Relaxed structures: VCo4Ga3

Hydrostatic pressure was applied to VCo4Ga3. The atoms and the lattice relaxed at each pressure.

VCo4Ga3 (Cmcm), spin-polarized, relaxed in PBEsol:
{"group": "Cmcm", "cell": {"a": 5.636, "b": 11.442, "c": 5.696}, "sites": [["Co", "8d", 0.25, 0.25, 0], ["Co", "8e", 0.2471, 0.5, 0], ["Ga", "4c", 0, 0.1256, 0.25], ["Ga", "4c", 0, 0.1279, 0.75], ["Ga", "4c", 0, 0.3761, 0.25], ["V", "4c", 0, 0.3776, 0.75]]}

VCo4Ga3 (Cmcm), at 2.5 GPa, spin-polarized, relaxed in PBEsol:
{"group": "Cmcm", "cell": {"a": 5.612, "b": 11.403, "c": 5.673}, "sites": [["Co", "8d", 0.25, 0.25, 0], ["Co", "8e", 0.2474, 0, 0], ["Ga", "4c", 0, 0.1239, 0.25], ["Ga", "4c", 0, 0.3722, 0.75], ["Ga", "4c", 0, 0.3744, 0.25], ["V", "4c", 0, 0.1224, 0.75]]}

VCo4Ga3 (Cmcm), at 2.5 GPa, spin-polarized, relaxed in r2SCAN:
{"group": "Cmcm", "cell": {"a": 5.665, "b": 11.437, "c": 5.688}, "sites": [["Co", "8d", 0.25, 0.25, 0], ["Co", "8e", 0.246, 0.5, 0], ["Ga", "4c", 0, 0.1251, 0.25], ["Ga", "4c", 0, 0.1271, 0.75], ["Ga", "4c", 0, 0.3758, 0.25], ["V", "4c", 0, 0.3769, 0.75]]}

VCo4Ga3 (Cmcm), at 5 GPa, spin-polarized, relaxed in PBEsol:
{"group": "Cmcm", "cell": {"a": 5.59, "b": 11.365, "c": 5.653}, "sites": [["Co", "8d", 0.25, 0.25, 0], ["Co", "8e", 0.2476, 0.5, 0], ["Ga", "4c", 0, 0.1256, 0.25], ["Ga", "4c", 0, 0.1277, 0.75], ["Ga", "4c", 0, 0.3761, 0.25], ["V", "4c", 0, 0.3775, 0.75]]}

VCo4Ga3 (Cmcm), at 5 GPa, spin-polarized, relaxed in r2SCAN:
{"group": "Cmcm", "cell": {"a": 5.642, "b": 11.392, "c": 5.667}, "sites": [["Co", "8d", 0.25, 0.25, 0], ["Co", "8e", 0.2462, 0.5, 0], ["Ga", "4c", 0, 0.1251, 0.25], ["Ga", "4c", 0, 0.127, 0.75], ["Ga", "4c", 0, 0.3757, 0.25], ["V", "4c", 0, 0.3769, 0.75]]}

VCo4Ga3 (Cmcm), at 10 GPa, spin-polarized, relaxed in PBEsol:
{"group": "Cmcm", "cell": {"a": 5.548, "b": 11.286, "c": 5.617}, "sites": [["Co", "8d", 0.25, 0.25, 0], ["Co", "8e", 0.248, 0, 0], ["Ga", "4c", 0, 0.124, 0.25], ["Ga", "4c", 0, 0.3725, 0.75], ["Ga", "4c", 0, 0.3744, 0.25], ["V", "4c", 0, 0.1226, 0.75]]}

VCo4Ga3 (Cmcm), at 10 GPa, spin-polarized, relaxed in r2SCAN:
{"group": "Cmcm", "cell": {"a": 5.598, "b": 11.314, "c": 5.627}, "sites": [["Co", "8d", 0.25, 0.25, 0], ["Co", "8e", 0.2465, 0.5, 0], ["Ga", "4c", 0, 0.1251, 0.25], ["Ga", "4c", 0, 0.1268, 0.75], ["Ga", "4c", 0, 0.3756, 0.25], ["V", "4c", 0, 0.3768, 0.75]]}
